Relaxed structures: MgIr3

One point defect at a time was put into MgIr3: Mg vacancy; Ir vacancy (site 1 of 2); H interstitial. The perfect cell has 32 atoms. Its lattice was held, and the atoms relaxed.

MgIr3 (I4/mmm), relaxed in r2SCAN:
{"group": "I4/mmm", "cell": {"a": 3.86, "c": 7.728}, "sites": [["Ir", "2b", 0, 0, 0.5], ["Ir", "4d", 0, 0.5, 0.25], ["Mg", "2a", 0, 0, 0]]}

MgIr3 (I4/mmm), relaxed in PBEsol:
{"group": "I4/mmm", "cell": {"a": 3.847, "c": 7.698}, "sites": [["Ir", "2b", 0, 0, 0.5], ["Ir", "4d", 0, 0.5, 0.25], ["Mg", "2a", 0, 0, 0]]}

A neutral Mg vacancy in MgIr3 (I4/mmm), 32-atom cell, relaxed in r2SCAN:
{"group": "P4/mmm", "cell": {"a": 7.72, "c": 7.728}, "sites": [["Ir", "1b", 0, 0, 0.5], ["Ir", "1d", 0.5, 0.5, 0.5], ["Ir", "2e", 0, 0.5, 0.5], ["Ir", "4j", 0.2459, 0.2459, 0], ["Ir", "8s", 0, 0.2448, 0.2439], ["Ir", "8t", 0.2497, 0.5, 0.25], ["Mg", "1c", 0.5, 0.5, 0], ["Mg", "2f", 0, 0.5, 0], ["Mg", "4k", 0.2489, 0.2489, 0.5]]}

A neutral Mg vacancy in MgIr3 (I4/mmm), 32-atom cell, relaxed in PBEsol:
{"group": "P4/mmm", "cell": {"a": 7.695, "c": 7.698}, "sites": [["Ir", "1b", 0, 0, 0.5], ["Ir", "1d", 0.5, 0.5, 0.5], ["Ir", "2e", 0, 0.5, 0.5], ["Ir", "4j", 0.2455, 0.2455, 0], ["Ir", "8s", 0, 0.2448, 0.2438], ["Ir", "8t", 0.2497, 0.5, 0.2498], ["Mg", "1c", 0.5, 0.5, 0], ["Mg", "2f", 0, 0.5, 0], ["Mg", "4k", 0.2489, 0.2489, 0.5]]}

A neutral Ir vacancy (site 1 of 2) in MgIr3 (I4/mmm), 32-atom cell, relaxed in r2SCAN:
{"group": "P4/mmm", "cell": {"a": 7.72, "c": 7.728}, "sites": [["Ir", "1d", 0.5, 0.5, 0.5], ["Ir", "2e", 0, 0.5, 0.5], ["Ir", "4j", 0.2536, 0.2536, 0], ["Ir", "8s", 0, 0.2558, 0.2389], ["Ir", "8t", 0.2519, 0.5, 0.2562], ["Mg", "1a", 0, 0, 0], ["Mg", "1c", 0.5, 0.5, 0], ["Mg", "2f", 0, 0.5, 0], ["Mg", "4k", 0.2308, 0.2308, 0.5]]}

A neutral Ir vacancy (site 1 of 2) in MgIr3 (I4/mmm), 32-atom cell, relaxed in PBEsol:
{"group": "P4/mmm", "cell": {"a": 7.695, "c": 7.698}, "sites": [["Ir", "1d", 0.5, 0.5, 0.5], ["Ir", "2e", 0, 0.5, 0.5], ["Ir", "4j", 0.2539, 0.2539, 0], ["Ir", "8s", 0, 0.2555, 0.2388], ["Ir", "8t", 0.2518, 0.5, 0.2563], ["Mg", "1a", 0, 0, 0], ["Mg", "1c", 0.5, 0.5, 0], ["Mg", "2f", 0, 0.5, 0], ["Mg", "4k", 0.2304, 0.2304, 0.5]]}

A neutral H interstitial in MgIr3 (I4/mmm), 32-atom cell, relaxed in r2SCAN:
{"group": "P4mm", "cell": {"a": 7.72, "c": 7.728}, "sites": [["H", "1a", 0, 0, 0.7582], ["Ir", "1a", 0, 0, 0.0082], ["Ir", "1b", 0.5, 0.5, 0.9994], ["Ir", "2c", 0, 0.5, 0.9999], ["Ir", "4d", 0.2511, 0.2511, 0.4991], ["Ir", "4e", 0, 0.251, 0.2502], ["Ir", "4e", 0, 0.2534, 0.7497], ["Ir", "4f", 0.25, 0.5, 0.2496], ["Ir", "4f", 0.2502, 0.5, 0.7497], ["Mg", "1a", 0, 0, 0.4935], ["Mg", "1b", 0.5, 0.5, 0.4997], ["Mg", "2c", 0, 0.5, 0.4999], ["Mg", "4d", 0.2501, 0.2501, 0.9996]]}

A neutral H interstitial in MgIr3 (I4/mmm), 32-atom cell, relaxed in PBEsol:
{"group": "P4mm", "cell": {"a": 7.695, "c": 7.698}, "sites": [["H", "1a", 0, 0, 0.7614], ["Ir", "1a", 0, 0, 0.0083], ["Ir", "1b", 0.5, 0.5, 0.9993], ["Ir", "2c", 0, 0.5, 0.9999], ["Ir", "4d", 0.2511, 0.2511, 0.499], ["Ir", "4e", 0, 0.251, 0.2502], ["Ir", "4e", 0, 0.2538, 0.7493], ["Ir", "4f", 0.2501, 0.5, 0.2495], ["Ir", "4f", 0.2503, 0.5, 0.7496], ["Mg", "1a", 0, 0, 0.4941], ["Mg", "1b", 0.5, 0.5, 0.4995], ["Mg", "2c", 0, 0.5, 0.4995], ["Mg", "4d", 0.25, 0.25, 0.9995]]}
